Relaxed structures: Ba2VO3H

In Ba2VO3H, every V atom was replaced by Ti, Fe or Co. Each began in the structure of Ba2VO3H, and the atoms and the lattice relaxed within its symmetry.

Ba2VO3H (Immm), spin-polarized, relaxed in r2SCAN (our DFT code):
{"group": "Immm", "cell": {"a": 3.882, "b": 4.015, "c": 13.4}, "sites": [["Ba", "4i", 0, 0, 0.354], ["H", "2b", 0, 0.5, 0.5], ["O", "2d", 0, 0.5, 0], ["O", "4i", 0, 0, 0.1488], ["V", "2a", 0, 0, 0]]}

Ba2VO3H (Immm), spin-polarized, relaxed in PBEsol (our DFT code):
{"group": "Immm", "cell": {"a": 3.838, "b": 3.958, "c": 13.262}, "sites": [["Ba", "4i", 0, 0, 0.3543], ["H", "2b", 0, 0.5, 0.5], ["O", "2d", 0, 0.5, 0], ["O", "4i", 0, 0, 0.1486], ["V", "2a", 0, 0, 0]]}

Ba2VO3H (Immm), spin-polarized, relaxed in BEEF-vdW (VASP):
{"group": "Immm", "cell": {"a": 3.92, "b": 4.047, "c": 13.535}, "sites": [["Ba", "4i", 0, 0, 0.3544], ["H", "2b", 0, 0.5, 0.5], ["O", "2d", 0, 0.5, 0], ["O", "4i", 0, 0, 0.1491], ["V", "2a", 0, 0, 0]]}

Ba2TiO3H (Immm), relaxed in PBEsol (our DFT code):
{"group": "Immm", "cell": {"a": 3.88, "b": 4.029, "c": 13.261}, "sites": [["Ba", "4i", 0, 0, 0.3543], ["H", "2b", 0, 0.5, 0.5], ["O", "2d", 0, 0.5, 0], ["O", "4i", 0, 0, 0.1483], ["Ti", "2a", 0, 0, 0]]}

Ba2TiO3H (Immm), relaxed in BEEF-vdW (VASP):
{"group": "Immm", "cell": {"a": 3.959, "b": 4.123, "c": 13.477}, "sites": [["Ba", "4i", 0, 0, 0.3549], ["H", "2b", 0, 0.5, 0.5], ["O", "2d", 0, 0.5, 0], ["O", "4i", 0, 0, 0.1483], ["Ti", "2a", 0, 0, 0]]}

Ba2TiO3H (Immm), relaxed in HSE06 (our DFT code):
{"group": "Immm", "cell": {"a": 3.932, "b": 4.116, "c": 13.168}, "sites": [["Ba", "4i", 0, 0, 0.3567], ["H", "2b", 0, 0.5, 0.5], ["O", "2d", 0, 0.5, 0], ["O", "4i", 0, 0, 0.1476], ["Ti", "2a", 0, 0, 0]]}
